Relaxed structures: AlTiSiN

Films of AlTiSiN with (11-20) faces were cut to different thicknesses. Each has the bulk's composition, and bare surfaces. Indices refer to the conventional cell of the ordered crystal (P63mc). The in-plane lattice was held at the bulk's, and all atoms relaxed.

AlTiSiN (P63mc), relaxed in PBEsol:
{"group": "P6_3mc", "cell": {"a": 2.829, "c": 13.756}, "sites": [["Al", "2b", "1/3", "2/3", 0.7447], ["N", "2a", 0, 0, 0.0147], ["Si", "2b", "1/3", "2/3", 0.0871], ["Ti", "2b", "1/3", "2/3", 0.4036]]}
